Relaxed structures: Ba2SnO2S2

In Ba2SnO2S2, every S atom was replaced by Se or Te. Each began in the structure of Ba2SnO2S2, and the atoms and the lattice relaxed within its symmetry.

Ba2SnO2S2 (P21/m), relaxed in LAK (VASP):
{"group": "P2_1/m", "cell": {"a": 6.966, "b": 6.396, "c": 8.059, "beta": 107.15}, "sites": [["Ba", "2e", 0.1777, 0.75, 0.0399], ["Ba", "2e", 0.1932, 0.75, 0.5464], ["O", "4f", 0.0582, 0.0161, 0.7637], ["S", "2e", 0.4075, 0.25, 0.1147], ["S", "2e", 0.4086, 0.25, 0.5875], ["Sn", "2e", 0.2576, 0.25, 0.8114]]}

Ba2SnO2Se2 (P21/m), relaxed in r2SCAN (VASP) (doubtful: two programs disagree under PBEsol):
{"group": "P2_1/m", "cell": {"a": 7.017, "b": 6.393, "c": 8.098, "beta": 106.06}, "sites": [["Ba", "2e", 0.1657, 0.75, 0.5532], ["Ba", "2e", 0.1767, 0.75, 0.0472], ["O", "4f", 0.0587, 0.0169, 0.7746], ["Se", "2e", 0.3832, 0.25, 0.5607], ["Se", "2e", 0.4094, 0.25, 0.1303], ["Sn", "2e", 0.2568, 0.25, 0.8156]]}

Ba2SnO2Se2 (P21/m), relaxed in PBEsol (VASP) (doubtful: two programs disagree under PBEsol):
{"group": "P2_1/m", "cell": {"a": 6.952, "b": 6.279, "c": 7.939, "beta": 105.5}, "sites": [["Ba", "2e", 0.1608, 0.75, 0.5529], ["Ba", "2e", 0.1788, 0.75, 0.0521], ["O", "4f", 0.0589, 0.0147, 0.7784], ["Se", "2e", 0.377, 0.25, 0.5482], ["Se", "2e", 0.417, 0.25, 0.1378], ["Sn", "2e", 0.2623, 0.25, 0.8172]]}

Ba2SnO2Te2 (P21/m), relaxed in PBEsol (VASP) (doubtful: two programs disagree under PBEsol):
{"group": "P2_1/m", "cell": {"a": 7.436, "b": 6.273, "c": 9.818, "beta": 104.5}, "sites": [["Ba", "2e", 0.082, 0.75, 0.67], ["Ba", "2e", 0.19, 0.75, 0.0772], ["O", "4f", 0.071, 0.0099, 0.8557], ["Sn", "2e", 0.2517, 0.25, 0.8604], ["Te", "2e", 0.3364, 0.25, 0.6049], ["Te", "2e", 0.445, 0.25, 0.1354]]}

Ba2SnO2Te2 (P21/m), relaxed in LAK (VASP):
{"group": "P2_1/m", "cell": {"a": 7.722, "b": 6.482, "c": 9.76, "beta": 103.18}, "sites": [["Ba", "2e", 0.0907, 0.75, 0.6677], ["Ba", "2e", 0.1848, 0.75, 0.0801], ["O", "4f", 0.0781, 0.0136, 0.8548], ["Sn", "2e", 0.2488, 0.25, 0.8585], ["Te", "2e", 0.3284, 0.25, 0.5941], ["Te", "2e", 0.4308, 0.25, 0.1376]]}
